Computed properties of Hg4SSe3 (Pmmm)

Hg4SSe3 was derived from Pb4SSe3 (Pmmm; itself made from Pb2STe by substitution) by replacing Pb by Sn, then replacing Sn by Hg.

PBEsol: plane-wave DFT, gave the structure
HSE06: hybrid DFT, relaxed for itself
SevenNet-0: machine-learned potential, relaxed for itself
r2SCAN: meta-GGA DFT, relaxed for itself

Computing times, on virtual CPUs of a shared Intel Xeon server
Method | k-points | One run
PBEsol | 9×6×4 | 2.8 min on 1 CPU
r2SCAN | 9×6×4 | 3.1 min on 1 CPU
HSE06 | 9×6×4 | 3.3 min on 8 CPUs
SevenNet-0 | n/a | 1 s on 1 CPU
One run is the wall time to compute the 8-atom cell from scratch, at fixed geometry with those k-points, plus any analysis of its bands, orbitals and charges, which differs between methods.

A machine-learned potential finds that this structure, once disturbed, distorts and gains at least 90 meV per atom. The formation energy's elemental references include the S8 molecule. HSE06 tends to make a metal's bands too wide and its moments too large, so a GGA is often nearer to measurement. The density of states is a broadened average over interpolated bands, and can be 20% or more from the value at the Fermi level itself.

Formation energy (eV/atom): PBEsol gives −0.104, HSE06 gives −0.073, SevenNet-0 gives −0.026, r2SCAN gives −0.105
Volume per atom (Å³): PBEsol gives 22.16, HSE06 gives 22.89, SevenNet-0 gives 24.10, r2SCAN gives 22.98
Density of states at E_F (states/eV per atom): PBEsol gives 0.45, HSE06 gives 0.33, r2SCAN gives 0.43
Highest phonon at Γ (cm⁻¹): PBEsol gives 181, HSE06 gives 181, SevenNet-0 gives 170

It has no band gap in PBEsol. It has none in HSE06 either. With 11×8×6 k-points in place of 9×6×4, PBEsol gives a density of states at E_F of 0.50 states/eV per atom.

At 0 K, PBEsol finds it unstable, with imaginary vibration at the zone centre (down to 71i cm⁻¹).

The crystal is orthorhombic (Pmmm). Its primitive cell in POSCAR format:
Hg4SSe3
1.0
3.9492 0 0
0 5.6825 0
0 0 7.9005
S Se Hg
1 3 4
Direct
0 0.5 0
0.5 0 0.2464
0 0.5 0.5
0.5 0 0.7536
0 0 0
0.5 0.5 0.2402
0 0 0.5
0.5 0.5 0.7598